Magnetic moments of Eu2SiO4 (P21/c)

The starting structure is Materials Project mp-554546.

Method
VASP relaxed the atoms and the lattice in PBE+U, with PBE PAW potentials (O, Si, Eu), a 520 eV cutoff, Gaussian smearing of 0.05 eV, U = 6 eV on Eu f and 5×3×2 k-points along the computed cell's own vectors. The spins are collinear and spin–orbit coupling is left out, so no moment has an orbital part. An atom's moment is the part within a sphere round it, so the atoms' moments needn't add up to the cell's. In a test, a search of spin orders like the one below ended with antiparallel spins for three in four known antiferromagnets, and with parallel ones for seven in eight ferromagnets.

Computing times, on virtual CPUs of a shared Intel Xeon server
Method | k-points | Work | Runs | Total CPU time
PBE+U (VASP) | 5×3×2 | 1 cell of 28 atoms, relaxed | 4 | 15 h
A total includes any relaxation, mostly from another method's geometry, and further runs for band edges, spin states, other properties or references, whose cells and meshes can differ.

The PBE+U formation energy is against the pure elements, each relaxed by the same method. It includes the fitted corrections of Wang et al. (2021) that the Materials Project uses: −0.687 eV for each O. In a test on known compounds, such values lay typically 0.05 eV per atom from measured enthalpies, and over 0.18 in one case of ten. It doesn't show whether the crystal is stable against other compounds.

Structure
The crystal is monoclinic (P21/c). Its 28-atom cell in JSON:
{"lattice_angstrom": [[5.7583, 0.0, -0.0006], [0.0, 7.1717, 0.0], [-5.1448, 0.0, 9.835]], "species": ["O", "O", "O", "O", "O", "O", "O", "O", "O", "O", "O", "O", "O", "O", "O", "O", "Si", "Si", "Si", "Si", "Eu", "Eu", "Eu", "Eu", "Eu", "Eu", "Eu", "Eu"], "fractional": [[0.1544, 0.2383, 0.1831], [0.6516, 0.1771, 0.1386], [0.3484, 0.8229, 0.8614], [0.8456, 0.7617, 0.8169], [0.2442, 0.6817, 0.5692], [0.7558, 0.1817, 0.9308], [0.8456, 0.7383, 0.3169], [0.7558, 0.3183, 0.4308], [0.2153, 0.0039, 0.4331], [0.2153, 0.4961, 0.9331], [0.3484, 0.6771, 0.3614], [0.6516, 0.3229, 0.6386], [0.7847, 0.5039, 0.0669], [0.7847, 0.9961, 0.5669], [0.2442, 0.8183, 0.0692], [0.1544, 0.2617, 0.6831], [0.1592, 0.7796, 0.4181], [0.8408, 0.2796, 0.0819], [0.1592, 0.7204, 0.9181], [0.8408, 0.2204, 0.5819], [0.81, 0.6605, 0.5748], [0.19, 0.3395, 0.4252], [0.4735, 0.5028, 0.1983], [0.19, 0.1605, 0.9252], [0.4735, 0.9972, 0.6983], [0.5265, 0.0028, 0.3017], [0.5265, 0.4972, 0.8017], [0.81, 0.8395, 0.0748]]}

Spin moments in μB, in the same order of atoms:
PBE+U: −0.02 −0.03 −0.03 −0.02 −0.03 −0.03 −0.02 −0.03 −0.02 −0.02 −0.03 −0.03 −0.02 −0.02 −0.03 −0.02 0.00 0.00 0.00 0.00 6.74 6.74 6.73 6.74 6.73 6.73 6.73 6.74

Results
Net spin moment of the 28-atom cell: PBE+U gives 56.00 μB
Formation energy: PBE+U gives −3.378 eV/atom
Volume: PBE+U gives 14.50 Å³ per atom

In PBE+U the state given has parallel spins, and a gap at the computed k-points. Its spins started with sizes of 7 μB on Eu. The crystal was first relaxed from a start with parallel spins, and two other patterns of signs were then tried at that geometry. The first state is the one given. The nearest other had antiparallel spins that don't cancel, with a net moment of 42.00 μB for this cell, and lay 1 meV per atom of Eu above it. So small a difference leaves the true order open. The relaxation kept the symmetry of the atoms and their starting spins. Any distortions of under 0.02 Å were then averaged out.

Experiment
The measured ordered moment of Eu is 6.36 μB (quoted by Verreault, 1971; it includes the orbital moment).